Trigonal Cr4CN3 from first principles

This crystal was derived from Mo4CN3 (P3m1; itself made from MoN by substitution) by replacing Mo by Cr.

Structure relaxed by PBEsol in the program VASP. Relaxed separately: the machine-learned potential PET-OMat-S.

Computing times, on virtual CPUs of a shared server
Method | k-points | One run
PBEsol (VASP) | 14×14×3 | 1.9 min on 1 CPU
r2SCAN (VASP) | 14×14×3 | 4.7 min on 1 CPU
PET-OMat-S | n/a | under 1 s on 1 CPU
One run is the wall time to compute the 8-atom cell from scratch, at fixed geometry with those k-points, plus any analysis of its bands, orbitals and charges, which differs between methods.

The properties listed below are for a state with no moment on Cr. The formation energy's elemental references include diamond-cubic C. The density of states is a broadened average over interpolated bands, and can be 20% or more from the value at the Fermi level itself.

Property | Method and value
Formation energy (eV/atom) | PBEsol gives −0.620, PET-OMat-S gives −0.483
Volume per atom (Å³) | PBEsol gives 7.87, PET-OMat-S gives 8.12
Bulk modulus (GPa) | PET-OMat-S gives 348
Density of states at E_F (states/eV per atom) | PBEsol gives 0.58

It has no band gap in PBEsol, and the states at the Fermi level are mainly Cr d.

At 0 K, PET-OMat-S finds no imaginary vibration at the zone centre.

The crystal is trigonal, P3m1 (No. 156), with a = 2.662 Å, c = 10.261 Å. Its sites are C 1b (1/3, 2/3, 0.8737); N 1b (1/3, 2/3, 0.6249), 1c (2/3, 1/3, 0.3740), 1c (2/3, 1/3, 0.1278); Cr 1a (0, 0, 0.7486), 1a (0, 0, 0.2508), 1a (0, 0, 0.4992), 1a (0, 0, 0.0010).